Relaxed structures from a DFT study of interstitial Mg in GaN (P63mc)

They can include metastable forms and reference structures, such as a clean host or a free molecule. Learned potentials proposed many of the starting structures, and made any amorphous part.

A periodic cell (Ga36MgN36, charge +2), relaxed in r2SCAN:
73
Lattice="9.5516 0 0 4.7758 8.2719 0 0 0 10.3689" pbc="T T T"
Ga 3.204 1.849 0.011
Ga 6.377 1.849 0.011
Ga 4.791 4.597 0.011
Ga 7.966 4.598 0.005
Ga 11.17 4.6 0.006
Ga 9.57 7.371 0.005
Mg 0.017 0.006 0.987
N 9.565 1.816 1.92
N 7.97 4.598 1.946
N 11.161 4.599 1.948
N 6.357 7.371 1.92
N 9.566 7.361 1.948
N 12.776 7.373 1.917
N 3.212 1.851 1.957
N 6.364 1.853 1.957
N 4.789 4.579 1.957
Ga 4.788 0.928 2.608
Ga 3.2 3.677 2.608
Ga 6.378 3.679 2.609
Ga 9.566 3.686 2.594
Ga 7.977 6.437 2.594
Ga 11.156 6.438 2.594
Ga 1.69 0.973 2.686
Ga 7.886 0.974 2.686
Ga 4.79 6.337 2.686
N 4.795 0.937 4.55
N 9.572 3.676 4.532
N 7.971 6.449 4.532
N 11.173 6.449 4.532
N 1.614 0.93 4.589
N 7.975 0.931 4.589
N 3.21 3.681 4.55
N 6.381 3.682 4.551
N 4.795 6.438 4.589
Ga 3.215 1.854 5.215
Ga 6.373 1.855 5.215
Ga 9.571 1.855 5.209
Ga 4.795 4.589 5.216
Ga 7.973 4.602 5.156
Ga 11.17 4.602 5.156
Ga 6.393 7.359 5.209
Ga 9.572 7.37 5.156
Ga 12.75 7.36 5.209
N 7.965 4.595 7.101
N 11.166 4.595 7.102
N 9.565 7.367 7.101
N 3.195 1.841 7.165
N 6.383 1.842 7.165
N 9.564 1.847 7.165
N 4.79 4.601 7.165
N 6.384 7.354 7.165
N 12.747 7.356 7.165
Ga 9.565 3.713 7.709
Ga 8.001 6.422 7.708
Ga 11.131 6.423 7.708
Ga 1.604 0.923 7.78
Ga 4.789 0.919 7.778
Ga 7.972 0.924 7.781
Ga 3.193 3.683 7.778
Ga 6.386 3.684 7.778
Ga 4.789 6.436 7.782
N 4.791 0.922 9.735
N 3.196 3.686 9.735
N 6.388 3.686 9.736
N 9.568 3.784 9.666
N 8.062 6.391 9.666
N 11.079 6.394 9.665
N 1.57 0.904 9.779
N 8.014 0.906 9.78
N 4.792 6.485 9.78
Ga 9.567 2.047 10.233
Ga 6.557 7.26 10.231
Ga 12.582 7.263 10.23

A periodic cell (Ga70MgN70, charge +2), relaxed in r2SCAN:
141
Lattice="9.5516 5.5146 -5.1844 3.1839 11.0292 5.1844 11.1435 -2.7573 5.1844" pbc="T T T"
Mg 9.55 5.514 -4.203
N 7.982 4.61 -3.275
N 11.117 4.613 -3.273
N 9.553 7.322 -3.273
Ga 6.36 3.673 -2.597
Ga 9.55 3.568 -2.51
Ga 7.864 6.488 -2.51
Ga 11.241 6.491 -2.504
N 6.372 3.678 -0.653
N 12.731 3.686 -0.654
N 9.559 9.182 -0.654
N 1.553 0.897 -0.592
N 9.552 3.674 -0.612
N 15.923 3.672 -0.636
N 7.959 6.435 -0.612
N 11.155 6.44 -0.605
N 14.333 6.436 -0.635
N 12.741 9.193 -0.635
N 11.142 11.952 -0.636
Ga 3.191 1.843 0.015
Ga 6.366 1.841 0.001
Ga 9.537 1.822 0.009
Ga 12.726 1.847 -0.012
Ga 4.777 4.593 0.001
Ga 7.95 4.59 0.017
Ga 11.153 4.595 0.022
Ga 14.325 4.604 0.003
Ga 17.501 4.6 0.012
Ga 6.346 7.349 0.009
Ga 9.556 7.361 0.022
Ga 12.759 7.366 0.032
Ga 15.92 7.357 0.011
Ga 7.962 10.098 -0.012
Ga 11.149 10.104 0.003
Ga 14.331 10.109 0.011
Ga 12.734 12.856 0.012
N 9.539 1.847 1.948
N 15.921 1.836 1.948
N 12.75 1.855 1.938
N 6.368 7.34 1.948
N 19.105 7.34 1.949
N 7.98 10.115 1.938
N 9.549 12.871 1.948
N 15.908 12.877 1.949
N 4.773 -0.912 1.952
N 6.376 1.841 1.952
N 3.214 1.856 1.962
N 1.595 4.591 1.952
N 4.782 4.603 1.952
N 7.954 4.593 1.952
N 11.14 4.598 1.961
N 14.322 4.604 1.952
N 17.48 4.608 1.961
N 9.551 7.35 1.961
N 12.739 7.356 1.973
N 15.918 7.358 1.961
N 11.147 10.102 1.952
N 14.331 10.108 1.961
N 17.509 10.11 1.956
N 12.73 12.835 1.961
Ga 11.147 0.965 2.535
Ga 6.408 9.173 2.535
Ga 4.803 0.924 2.603
Ga 7.96 0.92 2.596
Ga 14.323 0.917 2.591
Ga 3.2 3.699 2.603
Ga 6.367 3.677 2.599
Ga 9.544 3.684 2.59
Ga 12.737 3.688 2.593
Ga 15.889 3.674 2.597
Ga 4.776 6.435 2.596
Ga 7.962 6.425 2.59
Ga 11.147 6.437 2.603
Ga 14.33 6.439 2.604
Ga 20.7 6.438 2.587
Ga 17.499 6.451 2.602
Ga 9.561 9.188 2.593
Ga 12.741 9.192 2.604
Ga 15.919 9.192 2.601
Ga 19.097 9.186 2.588
Ga 7.955 11.947 2.591
Ga 11.125 11.925 2.597
Ga 14.335 11.93 2.602
Ga 17.503 11.947 2.588
Ga 15.924 14.709 2.587
N 7.966 0.913 4.55
N 14.322 0.912 4.546
N 11.149 1.055 4.492
N 6.368 3.676 4.548
N 9.545 3.693 4.538
N 12.749 3.7 4.543
N 15.91 3.67 4.546
N 4.774 6.441 4.55
N 7.971 6.419 4.538
N 6.488 9.127 4.492
N 9.579 9.19 4.543
N 19.083 9.17 4.539
N 7.951 11.947 4.546
N 11.133 11.943 4.546
N 17.483 11.941 4.539
N 20.574 11.878 4.489
N 9.591 -1.861 4.594
N 11.148 6.436 4.555
N 14.333 6.441 4.561
N 17.508 6.425 4.554
N 3.184 9.236 4.594
N 12.745 9.192 4.561
N 15.915 9.188 4.558
N 14.319 11.949 4.554
Ga 11.145 -0.697 5.04
Ga 4.969 10.001 5.04
Ga 22.091 12.755 5.037
Ga 9.521 1.883 5.185
Ga 12.772 1.887 5.188
Ga 7.958 4.595 5.188
Ga 11.143 4.596 5.173
Ga 14.331 4.61 5.196
Ga 6.391 7.304 5.185
Ga 9.551 7.353 5.173
Ga 12.738 7.355 5.191
Ga 15.92 7.356 5.194
Ga 8.02 10.117 5.188
Ga 11.157 10.107 5.196
Ga 14.331 10.11 5.194
Ga 17.502 10.105 5.184
Ga 20.665 10.056 5.184
Ga 19.041 12.869 5.184
N 11.139 4.576 7.123
N 9.531 7.36 7.123
N 17.504 10.107 7.145
N 14.325 4.602 7.155
N 12.726 7.348 7.164
N 15.928 7.348 7.165
N 11.147 10.106 7.155
N 14.327 10.122 7.165
Ga 11.102 6.411 7.715
Ga 12.73 3.677 7.78
Ga 14.326 6.434 7.778
Ga 9.549 9.188 7.78
Ga 12.734 9.191 7.778
Ga 15.918 9.192 7.777

A periodic cell (Ga36MgN36, charge +2), relaxed in HSE06:
73
Lattice="9.5516 0 0 4.7758 8.2719 0 0 0 10.3689" pbc="T T T"
Ga 3.203 1.848 0.011
Ga 6.383 1.849 0.011
Ga 4.794 4.601 0.011
Ga 7.967 4.598 0.003
Ga 11.172 4.598 0.002
Ga 9.569 7.373 0.002
Mg 0.016 0.005 0.998
N 9.567 1.813 1.919
N 7.971 4.599 1.946
N 11.16 4.599 1.946
N 6.356 7.374 1.918
N 9.566 7.36 1.946
N 12.777 7.374 1.918
N 3.214 1.853 1.96
N 6.364 1.853 1.959
N 4.79 4.58 1.959
Ga 4.79 0.926 2.608
Ga 3.2 3.68 2.608
Ga 6.379 3.68 2.608
Ga 9.565 3.685 2.591
Ga 7.976 6.437 2.591
Ga 11.155 6.437 2.591
Ga 1.693 0.975 2.688
Ga 7.886 0.975 2.687
Ga 4.79 6.338 2.687
N 9.57 3.675 4.53
N 7.969 6.447 4.53
N 11.171 6.448 4.53
N 1.615 0.931 4.59
N 4.794 0.935 4.552
N 7.972 0.931 4.589
N 3.208 3.681 4.552
N 6.379 3.682 4.551
N 4.794 6.436 4.589
Ga 3.215 1.855 5.22
Ga 6.371 1.855 5.219
Ga 9.569 1.855 5.209
Ga 4.794 4.588 5.219
Ga 7.972 4.601 5.16
Ga 11.167 4.601 5.159
Ga 6.392 7.357 5.208
Ga 9.569 7.368 5.159
Ga 12.748 7.358 5.209
N 7.962 4.594 7.106
N 11.167 4.594 7.105
N 9.565 7.369 7.105
N 3.195 1.841 7.167
N 6.382 1.841 7.167
N 9.565 1.846 7.164
N 4.789 4.602 7.168
N 6.384 7.356 7.164
N 12.746 7.356 7.165
Ga 9.565 3.713 7.705
Ga 8 6.423 7.705
Ga 11.13 6.423 7.705
Ga 1.605 0.924 7.778
Ga 4.788 0.921 7.781
Ga 7.973 0.925 7.776
Ga 3.194 3.682 7.781
Ga 6.383 3.682 7.78
Ga 4.79 6.438 7.776
N 4.794 0.926 9.739
N 3.201 3.686 9.739
N 6.388 3.686 9.738
N 9.568 3.785 9.664
N 8.064 6.391 9.664
N 11.077 6.393 9.664
N 1.569 0.904 9.779
N 8.018 0.904 9.777
N 4.794 6.489 9.777
Ga 9.568 2.047 10.227
Ga 6.559 7.26 10.226
Ga 12.581 7.262 10.226

A periodic cell (Ga36MgN36, charge +1, net moment 1 μB), relaxed in HSE06:
73
Lattice="9.5516 0 0 4.7758 8.2719 0 0 0 10.3689" pbc="T T T"
Ga 3.204 1.848 0.012
Ga 6.381 1.848 0.012
Ga 4.792 4.6 0.012
Ga 7.968 4.598 0.003
Ga 11.169 4.599 0.002
Ga 9.569 7.37 0.002
Mg 0.016 0.006 0.987
N 9.567 1.814 1.918
N 7.971 4.599 1.947
N 11.162 4.599 1.947
N 6.358 7.374 1.919
N 9.567 7.362 1.947
N 12.777 7.374 1.919
N 3.216 1.853 1.96
N 6.365 1.854 1.96
N 4.791 4.581 1.96
Ga 4.79 0.928 2.608
Ga 3.202 3.679 2.608
Ga 6.379 3.679 2.609
Ga 9.567 3.684 2.592
Ga 7.977 6.438 2.593
Ga 11.156 6.438 2.592
Ga 1.692 0.973 2.686
Ga 7.888 0.974 2.687
Ga 4.791 6.34 2.688
N 9.569 3.674 4.533
N 7.968 6.447 4.533
N 11.169 6.447 4.533
N 1.615 0.93 4.591
N 4.793 0.935 4.551
N 7.97 0.931 4.592
N 3.208 3.68 4.552
N 6.378 3.68 4.553
N 4.793 6.433 4.592
Ga 3.215 1.854 5.218
Ga 6.371 1.854 5.219
Ga 9.569 1.851 5.208
Ga 4.793 4.587 5.219
Ga 7.971 4.6 5.157
Ga 11.168 4.6 5.157
Ga 6.39 7.358 5.208
Ga 9.569 7.369 5.157
Ga 12.749 7.358 5.208
N 7.965 4.596 7.101
N 11.167 4.595 7.1
N 9.565 7.369 7.1
N 3.198 1.844 7.166
N 6.382 1.844 7.167
N 9.565 1.849 7.162
N 4.79 4.601 7.168
N 6.385 7.356 7.163
N 12.746 7.356 7.163
Ga 9.566 3.714 7.708
Ga 8.001 6.423 7.708
Ga 11.13 6.423 7.708
Ga 1.606 0.925 7.778
Ga 4.789 0.919 7.781
Ga 7.973 0.925 7.778
Ga 3.193 3.684 7.782
Ga 6.386 3.684 7.782
Ga 4.79 6.438 7.779
N 4.792 0.922 9.736
N 3.196 3.686 9.738
N 6.388 3.687 9.738
N 9.567 3.784 9.663
N 8.062 6.39 9.662
N 11.076 6.393 9.662
N 1.572 0.906 9.774
N 8.013 0.905 9.776
N 4.792 6.486 9.777
Ga 9.568 2.046 10.228
Ga 6.559 7.261 10.228
Ga 12.579 7.262 10.229

A periodic cell (Ga36MgN36, charge +2), relaxed in DD-RSH-CAM:
73
Lattice="9.5516 0 0 4.7758 8.2719 0 0 0 10.3689" pbc="T T T"
Ga 3.203 1.847 0.012
Ga 6.384 1.848 0.011
Ga 4.794 4.602 0.011
Ga 7.967 4.598 0.002
Ga 11.171 4.598 0.001
Ga 9.569 7.372 0.001
Mg 0.016 0.005 0.997
N 9.567 1.808 1.916
N 7.971 4.599 1.947
N 11.159 4.599 1.946
N 6.351 7.377 1.916
N 9.565 7.36 1.946
N 12.781 7.376 1.915
N 3.214 1.853 1.961
N 6.364 1.853 1.96
N 4.79 4.58 1.96
Ga 4.79 0.927 2.608
Ga 3.2 3.68 2.608
Ga 6.379 3.68 2.608
Ga 9.565 3.682 2.589
Ga 7.974 6.439 2.589
Ga 11.157 6.439 2.589
Ga 1.693 0.974 2.688
Ga 7.887 0.975 2.687
Ga 4.79 6.338 2.687
N 9.57 3.675 4.529
N 7.969 6.447 4.529
N 11.171 6.448 4.529
N 1.615 0.931 4.592
N 4.794 0.935 4.552
N 7.972 0.931 4.591
N 3.209 3.682 4.552
N 6.38 3.682 4.552
N 4.794 6.435 4.591
Ga 3.215 1.855 5.22
Ga 6.371 1.855 5.22
Ga 9.569 1.854 5.209
Ga 4.793 4.588 5.22
Ga 7.972 4.601 5.159
Ga 11.167 4.601 5.158
Ga 6.391 7.357 5.208
Ga 9.569 7.368 5.158
Ga 12.748 7.358 5.209
N 7.962 4.594 7.105
N 11.167 4.594 7.104
N 9.565 7.369 7.104
N 3.195 1.841 7.169
N 6.382 1.841 7.169
N 9.565 1.847 7.165
N 4.788 4.602 7.169
N 6.385 7.355 7.165
N 12.745 7.355 7.166
Ga 9.565 3.713 7.704
Ga 8.001 6.423 7.704
Ga 11.129 6.423 7.705
Ga 1.605 0.924 7.778
Ga 4.788 0.921 7.781
Ga 7.973 0.924 7.777
Ga 3.194 3.682 7.781
Ga 6.383 3.682 7.78
Ga 4.79 6.439 7.776
N 4.794 0.926 9.74
N 3.201 3.686 9.74
N 6.389 3.686 9.739
N 9.569 3.786 9.664
N 8.064 6.391 9.664
N 11.077 6.393 9.664
N 1.568 0.903 9.781
N 8.02 0.903 9.779
N 4.794 6.491 9.779
Ga 9.568 2.047 10.226
Ga 6.558 7.26 10.224
Ga 12.582 7.262 10.224

A periodic cell (Ga36MgN36, charge +1, net moment 1 μB), relaxed in DD-RSH-CAM:
73
Lattice="9.5516 0 0 4.7758 8.2719 0 0 0 10.3689" pbc="T T T"
Ga 3.204 1.848 0.012
Ga 6.381 1.848 0.012
Ga 4.792 4.6 0.012
Ga 7.969 4.599 0.002
Ga 11.168 4.6 0.001
Ga 9.569 7.368 0
Mg 0.016 0.006 0.987
N 9.567 1.809 1.916
N 7.971 4.599 1.947
N 11.162 4.599 1.948
N 6.354 7.376 1.916
N 9.566 7.362 1.947
N 12.781 7.377 1.916
N 3.215 1.853 1.961
N 6.365 1.854 1.961
N 4.791 4.581 1.961
Ga 4.79 0.928 2.607
Ga 3.202 3.679 2.608
Ga 6.378 3.679 2.609
Ga 9.567 3.681 2.59
Ga 7.975 6.439 2.591
Ga 11.158 6.439 2.591
Ga 1.692 0.973 2.686
Ga 7.888 0.974 2.687
Ga 4.791 6.34 2.688
N 9.569 3.674 4.532
N 7.968 6.447 4.533
N 11.17 6.447 4.532
N 1.615 0.93 4.592
N 4.793 0.935 4.552
N 7.97 0.931 4.593
N 3.208 3.68 4.552
N 6.378 3.68 4.553
N 4.793 6.433 4.593
Ga 3.215 1.853 5.218
Ga 6.371 1.854 5.219
Ga 9.569 1.851 5.208
Ga 4.793 4.587 5.22
Ga 7.971 4.6 5.156
Ga 11.168 4.6 5.156
Ga 6.389 7.358 5.209
Ga 9.569 7.368 5.156
Ga 12.749 7.358 5.209
N 7.965 4.596 7.101
N 11.166 4.595 7.1
N 9.565 7.368 7.1
N 3.197 1.844 7.167
N 6.381 1.844 7.168
N 9.565 1.849 7.164
N 4.79 4.601 7.169
N 6.386 7.355 7.165
N 12.745 7.356 7.165
Ga 9.566 3.714 7.708
Ga 8.001 6.422 7.708
Ga 11.13 6.423 7.708
Ga 1.606 0.925 7.778
Ga 4.789 0.919 7.781
Ga 7.973 0.925 7.778
Ga 3.193 3.684 7.782
Ga 6.386 3.684 7.782
Ga 4.79 6.439 7.779
N 4.792 0.922 9.738
N 3.196 3.687 9.739
N 6.389 3.687 9.739
N 9.567 3.784 9.663
N 8.061 6.391 9.663
N 11.077 6.394 9.663
N 1.571 0.905 9.776
N 8.015 0.905 9.777
N 4.792 6.488 9.779
Ga 9.568 2.045 10.226
Ga 6.558 7.261 10.226
Ga 12.58 7.262 10.227
